Relaxed structures: HfCuSn

A uniaxial stress strained HfCuSn along [1-100]. Positive strain is tensile. The atoms and the rest of the lattice relaxed, so that the only stress is the imposed one.

HfCuSn (P63mc), -2% uniaxial strain along [1-100], relaxed in r2SCAN:
{"group": "Cmc2_1", "cell": {"a": 4.473, "b": 7.547, "c": 6.473}, "sites": [["Cu", "4a", 0, 0.3306, 0.8177], ["Hf", "4a", 0, 0.0016, 0.5007], ["Sn", "4a", 0, 0.3343, 0.2446]]}

HfCuSn (P63mc), -2% uniaxial strain along [1-100], relaxed in PBEsol:
{"group": "Cmc2_1", "cell": {"a": 4.451, "b": 7.508, "c": 6.393}, "sites": [["Cu", "4a", 0, 0.3305, 0.8128], ["Hf", "4a", 0, 0.0015, 0.5037], ["Sn", "4a", 0, 0.3343, 0.2465]]}

HfCuSn (P63mc), -2% uniaxial strain along [1-100], relaxed in HSE06:
{"group": "Cmc2_1", "cell": {"a": 4.499, "b": 7.595, "c": 6.432}, "sites": [["Cu", "4a", 0, 0.331, 0.8117], ["Hf", "4a", 0, 0.0013, 0.5043], ["Sn", "4a", 0, 0.334, 0.247]]}

HfCuSn (P63mc), -1% uniaxial strain along [1-100], relaxed in r2SCAN:
{"group": "Cmc2_1", "cell": {"a": 4.46, "b": 7.624, "c": 6.452}, "sites": [["Cu", "4a", 0, 0.332, 0.8174], ["Hf", "4a", 0, 0.0007, 0.5007], ["Sn", "4a", 0, 0.3338, 0.2449]]}

HfCuSn (P63mc), -1% uniaxial strain along [1-100], relaxed in PBEsol:
{"group": "Cmc2_1", "cell": {"a": 4.437, "b": 7.584, "c": 6.371}, "sites": [["Cu", "4a", 0, 0.3319, 0.8123], ["Hf", "4a", 0, 0.0007, 0.5037], ["Sn", "4a", 0, 0.3339, 0.247]]}

HfCuSn (P63mc), -1% uniaxial strain along [1-100], relaxed in HSE06:
{"group": "Cmc2_1", "cell": {"a": 4.487, "b": 7.672, "c": 6.41}, "sites": [["Cu", "4a", 0, 0.3322, 0.8111], ["Hf", "4a", 0, 0.0006, 0.5044], ["Sn", "4a", 0, 0.3337, 0.2475]]}

HfCuSn (P63mc), +1% uniaxial strain along [1-100], relaxed in r2SCAN:
{"group": "Cmc2_1", "cell": {"a": 4.43, "b": 7.778, "c": 6.415}, "sites": [["Cu", "4a", 0, 0.3347, 0.3165], ["Hf", "4a", 0, 0.0007, 0.5009], ["Sn", "4a", 0, 0.3328, 0.7456]]}

HfCuSn (P63mc), +1% uniaxial strain along [1-100], relaxed in PBEsol:
{"group": "Cmc2_1", "cell": {"a": 4.408, "b": 7.738, "c": 6.333}, "sites": [["Cu", "4a", 0, 0.3348, 0.3113], ["Hf", "4a", 0, 0.0007, 0.504], ["Sn", "4a", 0, 0.3328, 0.7477]]}

HfCuSn (P63mc), +1% uniaxial strain along [1-100], relaxed in HSE06:
{"group": "Cmc2_1", "cell": {"a": 4.461, "b": 7.827, "c": 6.373}, "sites": [["Cu", "4a", 0, 0.3344, 0.3099], ["Hf", "4a", 0, 0.0006, 0.5047], ["Sn", "4a", 0, 0.333, 0.7484]]}

HfCuSn (P63mc), +2% uniaxial strain along [1-100], relaxed in r2SCAN:
{"group": "Cmc2_1", "cell": {"a": 4.415, "b": 7.855, "c": 6.399}, "sites": [["Cu", "4a", 0, 0.3361, 0.316], ["Hf", "4a", 0, 0.0014, 0.5011], ["Sn", "4a", 0, 0.3323, 0.7459]]}

HfCuSn (P63mc), +2% uniaxial strain along [1-100], relaxed in PBEsol:
{"group": "Cmc2_1", "cell": {"a": 4.393, "b": 7.814, "c": 6.316}, "sites": [["Cu", "4a", 0, 0.3362, 0.3108], ["Hf", "4a", 0, 0.0013, 0.5041], ["Sn", "4a", 0, 0.3322, 0.7481]]}

HfCuSn (P63mc), +2% uniaxial strain along [1-100], relaxed in HSE06:
{"group": "Cmc2_1", "cell": {"a": 4.447, "b": 7.905, "c": 6.357}, "sites": [["Cu", "4a", 0, 0.3355, 0.3093], ["Hf", "4a", 0, 0.0011, 0.5049], ["Sn", "4a", 0, 0.3326, 0.7488]]}

HfCuSn (P63mc), +2% uniaxial strain along [1-100], other dimensions held, relaxed in r2SCAN:
{"group": "Cmc2_1", "cell": {"a": 4.446, "b": 7.855, "c": 6.432}, "sites": [["Cu", "4a", 0, 0.3353, 0.3183], ["Hf", "4a", 0, 0.0011, 0.4996], ["Sn", "4a", 0, 0.3326, 0.745]]}

HfCuSn (P63mc), +2% uniaxial strain along [1-100], other dimensions held, relaxed in PBEsol:
{"group": "Cmc2_1", "cell": {"a": 4.423, "b": 7.814, "c": 6.352}, "sites": [["Cu", "4a", 0, 0.3354, 0.3127], ["Hf", "4a", 0, 0.001, 0.503], ["Sn", "4a", 0, 0.3325, 0.7473]]}

HfCuSn (P63mc), +2% uniaxial strain along [1-100], other dimensions held, relaxed in HSE06:
{"group": "Cmc2_1", "cell": {"a": 4.474, "b": 7.905, "c": 6.392}, "sites": [["Cu", "4a", 0, 0.335, 0.3113], ["Hf", "4a", 0, 0.0009, 0.5038], ["Sn", "4a", 0, 0.3328, 0.7478]]}
